La2RhIrP2O2 (P-4m2)

This crystal was modelled from La2RuIrP2O2 (P-4m2) by replacing Ru by Rh.

How was it computed?
r2SCAN: meta-GGA DFT (our DFT code), gave the structure
PBEsol: plane-wave DFT (our DFT code), relaxed for itself

Computing times, on virtual CPUs of a shared AMD EPYC server
Method | k-points | One run
r2SCAN (our DFT code) | 9×9×4 | 72 s on 1 CPU
PBEsol (our DFT code) | 9×9×4 | 33 s on 1 CPU
r2SCAN+rVV10 (VASP) | 9×9×4 | not given
HSE06 (our DFT code) | 7×7×3 | 83 s on 2 CPUs
HISS+SOC (our DFT code) | 7×7×3 | 6.7 min on 8 CPUs
PBEsol+DMFT (w2dynamics) | 8×8×4 | not given
One run is the wall time to compute the 8-atom cell from scratch, at fixed geometry with those k-points, plus any analysis of its bands, orbitals and charges, which differs between methods. DMFT's k-points and times are for primitive cells, which can have fewer atoms, and one run covers its bands and all the iterations of its loop.

The formation energy's elemental references include orthorhombic P. The resistivity is only the part that phonons cause in a perfect, ordered crystal, by the Boltzmann equation with harmonic phonons and no thermal expansion. In tests, half of 74 compounds measured 1.1 to 2 times r2SCAN's value, or 1.2 to 2.1 times PBEsol's, in part from their defects. A quarter measured more, carbides often several times as much, and a few about a third less than was computed. Oxides are less sure: in IrO₂, both functionals give only about a quarter of a clean crystal's value. Spin-orbit coupling is left out, and can matter with Ir: in tests with Ta, W, Re, Ir and Pt, leaving it out put the resistivity 4 to 36% low. The mean over directions is the inverse of the mean conductivity, and is near a polycrystal's value.

Where are the atoms?
The crystal is tetragonal (P-4m2). Its primitive cell in JSON:
{"lattice_angstrom": [[4.0191, 0.0, 0.0], [0.0, 4.0191, 0.0], [0.0, 0.0, 8.6164]], "species": ["O", "O", "P", "P", "Rh", "La", "La", "Ir"], "fractional": [[0.5, 0.5, 0.5], [0.0, 0.0, 0.5], [0.0, 0.5, 0.8563], [0.5, 0.0, 0.1437], [0.0, 0.0, 0.0], [0.0, 0.5, 0.3554], [0.5, 0.0, 0.6446], [0.5, 0.5, 0.0]]}

What is known of its stability?
At 0 K, r2SCAN finds no imaginary vibration in a supercell of 144 atoms.

What does the calculation predict?
Property | r2SCAN | PBEsol
Formation energy (eV/atom) | −2.226 | −2.084
Volume per atom (Å³) | 17.40 | 16.84
Resistivity from phonons at 300 K (mean over directions), in μΩ cm | 61.6 | 46.1
Bulk modulus (GPa) | n/a | 112

It has no band gap in r2SCAN. It has none in HSE06 or HISS+SOC either. Dynamical mean-field theory (PBEsol+DMFT in w2dynamics; U = 4.5 eV and J = 0.67 eV on Rh d; a static U of 8 eV on O p and 2 eV on P p; no 4f states) describes the paramagnet at 600 K. Such results depend on U and J, and some true Mott insulators stay metals. The paramagnet is a Fermi liquid. It has a mass enhancement of 1.1 and no large unscreened d moment.